Relaxed structures: CdTe

In CdTe, one Cd atom in 18 was replaced by Cu, Ga or Hg. All runs used one cell of 36 atoms, in which the atoms and the lattice relaxed.

CdTe (P63mc), relaxed in r2SCAN+D3(BJ)-ATM:
{"group": "P6_3mc", "cell": {"a": 4.608, "c": 7.561}, "sites": [["Cd", "2b", "1/3", "2/3", 0.0001], ["Te", "2b", "1/3", "2/3", 0.3743]]}

CdTe (P63mc), relaxed in HISS:
{"group": "P6_3mc", "cell": {"a": 4.61, "c": 7.559}, "sites": [["Cd", "2b", "1/3", "2/3", 0.9999], ["Te", "2b", "1/3", "2/3", 0.3744]]}

Cu substituting for Cd in CdTe (P63mc), 1 in 18, relaxed in r2SCAN:
{"group": "R3m", "cell": {"a": 13.795, "c": 22.671}, "sites": [["Cd", "3a", 0, 0, 0.1119], ["Cd", "3a", 0, 0, 0.444], ["Cd", "9b", 0.1083, 0.2166, 0.6126], ["Cd", "9b", 0.1097, 0.5548, 0.9449], ["Cd", "9b", 0.1101, 0.2202, 0.9406], ["Cd", "18c", 0.0017, 0.3301, 0.7785], ["Cu", "3a", 0, 0, 0.7774], ["Te", "3a", 0, 0, 0.3194], ["Te", "3a", 0, 0, 0.6626], ["Te", "3a", 0, 0, 0.9869], ["Te", "9b", 0.1026, 0.2052, 0.8162], ["Te", "9b", 0.11, 0.555, 0.8197], ["Te", "9b", 0.1111, 0.2222, 0.4873], ["Te", "18c", 0, 0.3319, 0.9862]]}

Cu substituting for Cd in CdTe (P63mc), 1 in 18, relaxed in PBEsol:
{"group": "R3m", "cell": {"a": 13.647, "c": 22.427}, "sites": [["Cd", "3a", 0, 0, 0.1107], ["Cd", "3a", 0, 0, 0.7786], ["Cd", "9b", 0.1082, 0.2164, 0.2792], ["Cd", "9b", 0.1095, 0.5547, 0.6116], ["Cd", "9b", 0.1102, 0.2203, 0.6071], ["Cd", "18c", 0.002, 0.3301, 0.4452], ["Cu", "3a", 0, 0, 0.444], ["Te", "3a", 0, 0, 0.3296], ["Te", "3a", 0, 0, 0.6536], ["Te", "3a", 0, 0, 0.986], ["Te", "9b", 0.1022, 0.2044, 0.4827], ["Te", "9b", 0.1099, 0.555, 0.4865], ["Te", "9b", 0.111, 0.5555, 0.8206], ["Te", "18c", 0.0016, 0.3349, 0.3196]]}

Cu substituting for Cd in CdTe (P63mc), 1 in 18, relaxed in r2SCAN+D3(BJ)-ATM:
{"group": "R3m", "cell": {"a": 13.722, "c": 22.57}, "sites": [["Cd", "3a", 0, 0, 0.1106], ["Cd", "3a", 0, 0, 0.7786], ["Cd", "9b", 0.1082, 0.2165, 0.2792], ["Cd", "9b", 0.1095, 0.5548, 0.6116], ["Cd", "9b", 0.1101, 0.2202, 0.6071], ["Cd", "18c", 0.0019, 0.3301, 0.4451], ["Cu", "3a", 0, 0, 0.444], ["Te", "3a", 0, 0, 0.3294], ["Te", "3a", 0, 0, 0.6537], ["Te", "3a", 0, 0, 0.9861], ["Te", "9b", 0.1025, 0.205, 0.4828], ["Te", "9b", 0.1099, 0.555, 0.4865], ["Te", "9b", 0.1111, 0.5555, 0.8206], ["Te", "18c", 0.0016, 0.3349, 0.3196]]}

Cu substituting for Cd in CdTe (P63mc), 1 in 18, relaxed in HSE06:
{"group": "R3m", "cell": {"a": 13.805, "c": 22.716}, "sites": [["Cd", "3a", 0, 0, 0.1117], ["Cd", "3a", 0, 0, 0.444], ["Cd", "9b", 0.1083, 0.2166, 0.6123], ["Cd", "9b", 0.1097, 0.5549, 0.9448], ["Cd", "9b", 0.1103, 0.2206, 0.9408], ["Cd", "18c", 0.0018, 0.3302, 0.7784], ["Cu", "3a", 0, 0, 0.7773], ["Te", "3a", 0, 0, 0.3195], ["Te", "3a", 0, 0, 0.6617], ["Te", "3a", 0, 0, 0.9869], ["Te", "9b", 0.1033, 0.2066, 0.8167], ["Te", "9b", 0.1101, 0.555, 0.8198], ["Te", "9b", 0.111, 0.5555, 0.1538], ["Te", "18c", 0.0014, 0.3345, 0.653]]}

Ga substituting for Cd in CdTe (P63mc), 1 in 18, spin-polarized, relaxed in r2SCAN:
{"group": "R3m", "cell": {"a": 13.897, "c": 22.786}, "sites": [["Cd", "3a", 0, 0, 0.111], ["Cd", "3a", 0, 0, 0.4445], ["Cd", "9b", 0.1109, 0.2218, 0.6114], ["Cd", "9b", 0.111, 0.222, 0.2777], ["Cd", "9b", 0.1111, 0.5555, 0.611], ["Cd", "18c", 0.0001, 0.3333, 0.4444], ["Ga", "3a", 0, 0, 0.7784], ["Te", "3a", 0, 0, 0.3197], ["Te", "3a", 0, 0, 0.6552], ["Te", "3a", 0, 0, 0.9862], ["Te", "9b", 0.1096, 0.2192, 0.8189], ["Te", "9b", 0.1111, 0.2221, 0.1529], ["Te", "9b", 0.1111, 0.2221, 0.4865], ["Te", "18c", 0.0001, 0.3334, 0.3196]]}

Ga substituting for Cd in CdTe (P63mc), 1 in 18, spin-polarized, relaxed in PBEsol:
{"group": "R3m", "cell": {"a": 13.785, "c": 22.425}, "sites": [["Cd", "3a", 0, 0, 0.1118], ["Cd", "3a", 0, 0, 0.7769], ["Cd", "9b", 0.1107, 0.2214, 0.9445], ["Cd", "9b", 0.1109, 0.2218, 0.6103], ["Cd", "9b", 0.1109, 0.5555, 0.9469], ["Cd", "18c", 0.0017, 0.3349, 0.7778], ["Ga", "3a", 0, 0, 0.4465], ["Te", "3a", 0, 0, 0.3238], ["Te", "3a", 0, 0, 0.6516], ["Te", "3a", 0, 0, 0.9865], ["Te", "9b", 0.1094, 0.2188, 0.4837], ["Te", "9b", 0.1108, 0.2215, 0.819], ["Te", "9b", 0.1108, 0.2216, 0.1543], ["Te", "18c", 0.0012, 0.3338, 0.6523]]}

Ga substituting for Cd in CdTe (P63mc), 1 in 18, spin-polarized, relaxed in r2SCAN+D3(BJ)-ATM:
{"group": "R3m", "cell": {"a": 13.825, "c": 22.684}, "sites": [["Cd", "3a", 0, 0, 0.1112], ["Cd", "3a", 0, 0, 0.7776], ["Cd", "9b", 0.1109, 0.2218, 0.278], ["Cd", "9b", 0.111, 0.222, 0.9443], ["Cd", "9b", 0.1111, 0.5555, 0.2775], ["Cd", "18c", 0, 0.3334, 0.7777], ["Ga", "3a", 0, 0, 0.445], ["Te", "3a", 0, 0, 0.3219], ["Te", "3a", 0, 0, 0.6529], ["Te", "3a", 0, 0, 0.9865], ["Te", "9b", 0.1095, 0.219, 0.4856], ["Te", "9b", 0.111, 0.2221, 0.8196], ["Te", "9b", 0.1111, 0.2222, 0.1533], ["Te", "18c", 0, 0.3333, 0.9863]]}

Ga substituting for Cd in CdTe (P63mc), 1 in 18, spin-polarized, relaxed in HISS:
{"group": "R3m", "cell": {"a": 13.828, "c": 22.685}, "sites": [["Cd", "3a", 0, 0, 0.1113], ["Cd", "3a", 0, 0, 0.7779], ["Cd", "9b", 0.1109, 0.5554, 0.278], ["Cd", "9b", 0.1111, 0.2221, 0.2775], ["Cd", "9b", 0.1111, 0.2222, 0.9445], ["Cd", "18c", 0.0003, 0.3334, 0.4445], ["Ga", "3a", 0, 0, 0.4444], ["Te", "3a", 0, 0, 0.3199], ["Te", "3a", 0, 0, 0.6532], ["Te", "3a", 0, 0, 0.9864], ["Te", "9b", 0.1104, 0.2207, 0.4864], ["Te", "9b", 0.1109, 0.5555, 0.8194], ["Te", "9b", 0.111, 0.5555, 0.4864], ["Te", "18c", 0.0001, 0.3336, 0.9863]]}

Ga substituting for Cd in CdTe (P63mc), 1 in 18, spin-polarized, relaxed in HSE06:
{"group": "R3m", "cell": {"a": 13.912, "c": 22.813}, "sites": [["Cd", "3a", 0, 0, 0.1113], ["Cd", "3a", 0, 0, 0.778], ["Cd", "9b", 0.1109, 0.5555, 0.2781], ["Cd", "9b", 0.1111, 0.2222, 0.9446], ["Cd", "9b", 0.1111, 0.5555, 0.9441], ["Cd", "18c", 0.0003, 0.3334, 0.4445], ["Ga", "3a", 0, 0, 0.4443], ["Te", "3a", 0, 0, 0.3197], ["Te", "3a", 0, 0, 0.6532], ["Te", "3a", 0, 0, 0.9864], ["Te", "9b", 0.1104, 0.2207, 0.4864], ["Te", "9b", 0.1109, 0.5555, 0.8194], ["Te", "9b", 0.1111, 0.5555, 0.4864], ["Te", "18c", 0.0001, 0.3332, 0.3196]]}

Hg substituting for Cd in CdTe (P63mc), 1 in 18, relaxed in r2SCAN:
{"group": "R3m", "cell": {"a": 13.898, "c": 22.789}, "sites": [["Cd", "3a", 0, 0, 0.1111], ["Cd", "3a", 0, 0, 0.7778], ["Cd", "9b", 0.1108, 0.5554, 0.9445], ["Cd", "9b", 0.1111, 0.2221, 0.6113], ["Cd", "9b", 0.1111, 0.2222, 0.9444], ["Cd", "18c", 0, 0.3334, 0.7778], ["Hg", "3a", 0, 0, 0.4441], ["Te", "3a", 0, 0, 0.3191], ["Te", "3a", 0, 0, 0.653], ["Te", "3a", 0, 0, 0.9863], ["Te", "9b", 0.1107, 0.5553, 0.1531], ["Te", "9b", 0.1111, 0.2222, 0.153], ["Te", "9b", 0.1111, 0.2222, 0.8197], ["Te", "18c", 0, 0.3333, 0.9863]]}

Hg substituting for Cd in CdTe (P63mc), 1 in 18, relaxed in PBEsol:
{"group": "R3m", "cell": {"a": 13.752, "c": 22.548}, "sites": [["Cd", "3a", 0, 0, 0.1111], ["Cd", "3a", 0, 0, 0.4445], ["Cd", "9b", 0.1109, 0.5554, 0.2778], ["Cd", "9b", 0.1111, 0.2222, 0.9446], ["Cd", "9b", 0.1111, 0.2222, 0.2778], ["Cd", "18c", 0, 0.3333, 0.4445], ["Hg", "3a", 0, 0, 0.7775], ["Te", "3a", 0, 0, 0.3197], ["Te", "3a", 0, 0, 0.6525], ["Te", "3a", 0, 0, 0.9863], ["Te", "9b", 0.1106, 0.5553, 0.4865], ["Te", "9b", 0.1111, 0.2222, 0.153], ["Te", "9b", 0.1111, 0.5556, 0.153], ["Te", "18c", 0, 0.3334, 0.9863]]}

Hg substituting for Cd in CdTe (P63mc), 1 in 18, relaxed in r2SCAN+D3(BJ)-ATM:
{"group": "R3m", "cell": {"a": 13.826, "c": 22.69}, "sites": [["Cd", "3a", 0, 0, 0.1111], ["Cd", "3a", 0, 0, 0.4444], ["Cd", "9b", 0.1108, 0.5554, 0.2778], ["Cd", "9b", 0.1111, 0.2221, 0.9446], ["Cd", "9b", 0.1111, 0.2222, 0.2777], ["Cd", "18c", 0, 0.3334, 0.1111], ["Hg", "3a", 0, 0, 0.7774], ["Te", "3a", 0, 0, 0.3197], ["Te", "3a", 0, 0, 0.6525], ["Te", "3a", 0, 0, 0.9864], ["Te", "9b", 0.1107, 0.5553, 0.4865], ["Te", "9b", 0.1111, 0.2222, 0.4864], ["Te", "9b", 0.1111, 0.5556, 0.8197], ["Te", "18c", 0, 0.3333, 0.3197]]}

Hg substituting for Cd in CdTe (P63mc), 1 in 18, relaxed in HISS:
{"group": "R3m", "cell": {"a": 13.829, "c": 22.678}, "sites": [["Cd", "3a", 0, 0, 0.1112], ["Cd", "3a", 0, 0, 0.4444], ["Cd", "9b", 0.111, 0.5555, 0.2779], ["Cd", "9b", 0.111, 0.2221, 0.9445], ["Cd", "9b", 0.1111, 0.2222, 0.2778], ["Cd", "18c", 0.0002, 0.3334, 0.4445], ["Hg", "3a", 0, 0, 0.7776], ["Te", "3a", 0, 0, 0.3196], ["Te", "3a", 0, 0, 0.6529], ["Te", "3a", 0, 0, 0.9864], ["Te", "9b", 0.111, 0.2221, 0.8196], ["Te", "9b", 0.1111, 0.2222, 0.4864], ["Te", "9b", 0.1111, 0.5555, 0.8196], ["Te", "18c", 0.0001, 0.3334, 0.9863]]}

Hg substituting for Cd in CdTe (P63mc), 1 in 18, relaxed in HSE06:
{"group": "R3m", "cell": {"a": 13.909, "c": 22.799}, "sites": [["Cd", "3a", 0, 0, 0.1111], ["Cd", "3a", 0, 0, 0.7779], ["Cd", "9b", 0.111, 0.5555, 0.9446], ["Cd", "9b", 0.111, 0.2221, 0.6112], ["Cd", "9b", 0.1111, 0.2222, 0.9445], ["Cd", "18c", 0, 0.3335, 0.7778], ["Hg", "3a", 0, 0, 0.4443], ["Te", "3a", 0, 0, 0.3195], ["Te", "3a", 0, 0, 0.653], ["Te", "3a", 0, 0, 0.9863], ["Te", "9b", 0.1111, 0.5555, 0.153], ["Te", "9b", 0.1111, 0.2222, 0.153], ["Te", "9b", 0.1111, 0.5556, 0.4863], ["Te", "18c", 0.0001, 0.3334, 0.653]]}
